Tetragonal ScNbSn from first principles

ScNbSn was modelled from ScNbGe (P4/nmm) by replacing Ge by Sn.

Structure relaxed by r2SCAN in our DFT code. Relaxed separately: the hybrid HSE06 (our DFT code).

Computing times, on virtual CPUs of a shared AMD EPYC server
Method | k-points | One run
r2SCAN (our DFT code) | 10×10×5 | 37 s on 1 CPU
r2SCAN+D3(BJ) (our DFT code) | 10×10×5 | 21 s on 1 CPU
OFR2 (VASP) | 10×10×5 | not given
HSE06 (our DFT code) | 8×8×4 | 52 s on 4 CPUs
PBEsol+DMFT (w2dynamics) | 10×10×6 | not given
One run is the wall time to compute the 6-atom cell from scratch, at fixed geometry with those k-points, plus any analysis of its bands, orbitals and charges, which differs between methods. DMFT's k-points and times are for primitive cells, which can have fewer atoms, and one run covers its bands and all the iterations of its loop.

A machine-learned potential finds that this structure, once disturbed, distorts and gains at least 8 meV per atom. The plasma energy is the unscreened one, from the bands' slopes on the Fermi surface, which was sampled on a fine grid of its own, and not on the k-mesh. It is not the plasmon's energy, which is shifted by transitions between bands. Among metals that have been measured, Drude fits to optical data mostly come within 10% of such values for simple and noble metals. They are up to about 40% lower for transition metals and their compounds, and lower still for strongly correlated ones. The mean over directions is a root mean square. The product ρλ of resistivity and mean free path follows from the Fermi surface alone, which was sampled on a fine grid of its own, and not on the k-mesh. It assumes one mean free path λ for all electrons, and gives neither ρ nor λ by itself. The smaller it is, the less resistivity a thin film's or wire's surfaces add. As a guide to real films it is rough: among metals that have been measured, fits to resistivity against thickness match it for some, and are larger for most, at times tenfold. The mean over directions is a harmonic one. HSE06 tends to make a metal's bands too wide and its moments too large, so a GGA is often nearer to measurement.

The crystal is tetragonal (P4/nmm). Its primitive cell in POSCAR format:
ScNbSn
1.0
4.0988 0 0
0 4.0988 0
0 0 7.7333
Sc Sn Nb
2 2 2
Direct
0.5 0 0.3407
0 0.5 0.6593
0.5 0 0.7284
0 0.5 0.2716
0 0 0
0.5 0.5 0

At 0 K, PBEsol in our DFT code finds it unstable against strain.

Formation energy (eV/atom): r2SCAN gives −0.501, HSE06 gives −0.521
Volume per atom (Å³): r2SCAN gives 21.65, HSE06 gives 21.50
Drude plasma energy (mean over directions), in eV: r2SCAN gives 3.19
Resistivity times mean free path, ρλ (mean over directions), in 10⁻¹⁶ Ω m²: r2SCAN gives 14.4

It has no band gap in r2SCAN, and the states at the Fermi level are mainly Sc d and Nb d. It has none in HSE06 either. Local-orbital rev-vdW-DF2 in the program CP2K disagrees on the formation energy, giving −0.365 eV/atom. Dynamical mean-field theory (PBEsol+DMFT in w2dynamics; U = 3 eV and J = 0.48 eV on Nb d) describes the paramagnet at 600 K. Such results depend on U and J. The paramagnet is a Fermi liquid. It has a mass enhancement of 1.0 and no large unscreened d moment.